Relaxed structures: Ir

In pure Ir, one Ir atom in 36 was replaced by As or Nb. All runs used one cell of 36 atoms, in which the atoms and the lattice relaxed.

Ir (I4/mmm), relaxed in r2SCAN:
{"group": "I4/mmm", "cell": {"a": 2.72, "c": 3.841}, "sites": [["Ir", "2a", 0, 0, 0]]}

Ir (I4/mmm), relaxed in PBEsol:
{"group": "I4/mmm", "cell": {"a": 2.71, "c": 3.828}, "sites": [["Ir", "2a", 0, 0, 0]]}

Ir (started in I4/mmm), relaxed in r2SCAN+SOC:
{"group": "Fm-3m", "cell": {"a": 3.846}, "sites": [["Ir", "4a", 0, 0, 0]]}

Ir (I4/mmm), relaxed in HSE06:
{"group": "I4/mmm", "cell": {"a": 2.705, "c": 3.821}, "sites": [["Ir", "2a", 0, 0, 0]]}

As substituting for Ir in Ir (I4/mmm), 1 in 36, relaxed in r2SCAN:
{"group": "I4/mmm", "cell": {"a": 11.543, "c": 7.696}, "sites": [["As", "2a", 0, 0, 0], ["Ir", "2b", 0, 0, 0.5], ["Ir", "4d", 0, 0.5, 0.25], ["Ir", "8h", 0.1662, 0.1662, 0.5], ["Ir", "8h", 0.1675, 0.1675, 0], ["Ir", "8i", 0, 0.3318, 0], ["Ir", "8j", 0, 0.335, 0.5], ["Ir", "16k", 0.1669, 0.3331, 0.25], ["Ir", "16n", 0, 0.1675, 0.2521]]}

As substituting for Ir in Ir (I4/mmm), 1 in 36, relaxed in PBEsol:
{"group": "I4/mmm", "cell": {"a": 11.5, "c": 7.669}, "sites": [["As", "2a", 0, 0, 0], ["Ir", "2b", 0, 0, 0.5], ["Ir", "4d", 0, 0.5, 0.25], ["Ir", "8h", 0.1663, 0.1663, 0.5], ["Ir", "8h", 0.1674, 0.1674, 0], ["Ir", "8i", 0, 0.3318, 0], ["Ir", "8j", 0, 0.335, 0.5], ["Ir", "16k", 0.1669, 0.3331, 0.25], ["Ir", "16n", 0, 0.1676, 0.2521]]}

As substituting for Ir in Ir (I4/mmm), 1 in 36, relaxed in r2SCAN+SOC:
{"group": "I4/mmm", "cell": {"a": 11.548, "c": 7.701}, "sites": [["As", "2a", 0, 0, 0], ["Ir", "2b", 0, 0, 0.5], ["Ir", "4d", 0, 0.5, 0.25], ["Ir", "8h", 0.1662, 0.1662, 0.5], ["Ir", "8h", 0.1676, 0.1676, 0], ["Ir", "8i", 0, 0.3317, 0], ["Ir", "8j", 0, 0.3351, 0.5], ["Ir", "16k", 0.1669, 0.3331, 0.25], ["Ir", "16n", 0, 0.1676, 0.2518]]}

As substituting for Ir in Ir (I4/mmm), 1 in 36, relaxed in HSE06:
{"group": "I4/mmm", "cell": {"a": 11.483, "c": 7.654}, "sites": [["As", "2a", 0, 0, 0], ["Ir", "2b", 0, 0, 0.5], ["Ir", "4d", 0, 0.5, 0.25], ["Ir", "8h", 0.166, 0.166, 0.5], ["Ir", "8h", 0.1673, 0.1673, 0], ["Ir", "8i", 0, 0.3315, 0], ["Ir", "8j", 0, 0.3354, 0.5], ["Ir", "16k", 0.167, 0.333, 0.25], ["Ir", "16n", 0, 0.1673, 0.2517]]}

Nb substituting for Ir in Ir (I4/mmm), 1 in 36, relaxed in r2SCAN:
{"group": "I4/mmm", "cell": {"a": 11.558, "c": 7.698}, "sites": [["Ir", "2b", 0, 0, 0.5], ["Ir", "4d", 0, 0.5, 0.25], ["Ir", "8h", 0.1647, 0.1647, 0.5], ["Ir", "8h", 0.1672, 0.1672, 0], ["Ir", "8i", 0, 0.3328, 0], ["Ir", "8j", 0, 0.3368, 0.5], ["Ir", "16k", 0.1671, 0.3329, 0.25], ["Ir", "16n", 0, 0.1666, 0.25], ["Nb", "2a", 0, 0, 0]]}

Nb substituting for Ir in Ir (I4/mmm), 1 in 36, relaxed in PBEsol:
{"group": "I4/mmm", "cell": {"a": 11.515, "c": 7.668}, "sites": [["Ir", "2b", 0, 0, 0.5], ["Ir", "4d", 0, 0.5, 0.25], ["Ir", "8h", 0.1649, 0.1649, 0.5], ["Ir", "8h", 0.1671, 0.1671, 0], ["Ir", "8i", 0, 0.3329, 0], ["Ir", "8j", 0, 0.3364, 0.5], ["Ir", "16k", 0.1671, 0.3329, 0.25], ["Ir", "16n", 0, 0.1667, 0.25], ["Nb", "2a", 0, 0, 0]]}

Nb substituting for Ir in Ir (I4/mmm), 1 in 36, relaxed in r2SCAN+SOC:
{"group": "I4/mmm", "cell": {"a": 11.563, "c": 7.701}, "sites": [["Ir", "2b", 0, 0, 0.5], ["Ir", "4d", 0, 0.5, 0.25], ["Ir", "8h", 0.1648, 0.1648, 0.5], ["Ir", "8h", 0.1672, 0.1672, 0], ["Ir", "8i", 0, 0.3328, 0], ["Ir", "8j", 0, 0.3367, 0.5], ["Ir", "16k", 0.1671, 0.3329, 0.25], ["Ir", "16n", 0, 0.1667, 0.25], ["Nb", "2a", 0, 0, 0]]}

Nb substituting for Ir in Ir (I4/mmm), 1 in 36, relaxed in HSE06:
{"group": "I4/mmm", "cell": {"a": 11.497, "c": 7.66}, "sites": [["Ir", "2b", 0, 0, 0.5], ["Ir", "4d", 0, 0.5, 0.25], ["Ir", "8h", 0.1646, 0.1646, 0.5], ["Ir", "8h", 0.1671, 0.1671, 0], ["Ir", "8i", 0, 0.333, 0], ["Ir", "8j", 0, 0.3373, 0.5], ["Ir", "16k", 0.1672, 0.3328, 0.25], ["Ir", "16n", 0, 0.1661, 0.2501], ["Nb", "2a", 0, 0, 0]]}
